Orthorhombic BaCaSiBi from first principles

BaCaSiBi was built from Ca2SnBi (P4/mmm) by replacing 50% of the Ca by Ba in an ordered pattern, then replacing Sn by Si.

How was it computed?
The DFT code relaxed the cell in r2SCAN, with the DFT code's soft PAW datasets, plane waves to 500 eV, Gaussian smearing of 0.1 eV. A copy was also relaxed with the hybrid HSE06 and PBEsol.

Computing times, on virtual CPUs of a shared Intel Xeon server
Method | k-points | One run
r2SCAN | 8×8×8 | 2 min on 1 CPU
PBEsol | 8×8×8 | 90 s on 1 CPU
r2SCAN+SOC | 8×8×8 | 2.8 min on 2 CPUs
HSE06 | 7×7×7 | 62 s on 4 CPUs
One run is the wall time to compute the 4-atom cell from scratch, at fixed geometry with those k-points, plus any analysis of its bands, orbitals and charges, which differs between methods.

A machine-learned potential finds that this structure, once disturbed, distorts and gains at least 138 meV per atom. HSE06 tends to make a metal's bands too wide and its moments too large, so a GGA is often nearer to measurement. The density of states is a broadened average over interpolated bands, and can be 20% or more from the value at the Fermi level itself.

What does the calculation predict?
Property | r2SCAN | HSE06 | PBEsol
Formation energy (eV/atom) | −0.446 | −0.380 | −0.421
Volume per atom (Å³) | 31.26 | 31.02 | 29.60
Bulk modulus (GPa) | n/a | 36 | 38
Density of states at E_F (states/eV per atom) | 0.47 | 0.40 | 0.48
Shear modulus (GPa) | n/a | n/a | 22
Debye temperature from elasticity (K) | n/a | n/a | 208

It has no band gap in r2SCAN, and the states at the Fermi level are mainly Si p and Bi p. It has none in HSE06 either.

What is known of its stability?
At 0 K, r2SCAN finds it unstable, with imaginary vibration at the zone centre (down to 32i cm⁻¹), though PBEsol finds no imaginary vibration at the zone centre.

Where are the atoms?
data_BaCaSiBi
_symmetry_space_group_name_H-M 'Pmmm'
_symmetry_Int_Tables_number 47
_cell_length_a 4.594
_cell_length_b 5.124
_cell_length_c 5.312
_cell_angle_alpha 90
_cell_angle_beta 90
_cell_angle_gamma 90
loop_
_atom_site_label
_atom_site_fract_x
_atom_site_fract_y
_atom_site_fract_z
Ba1 0.5 0.5 0
Ca1 0.5 0 0.5
Si1 0 0 0
Bi1 0 0.5 0.5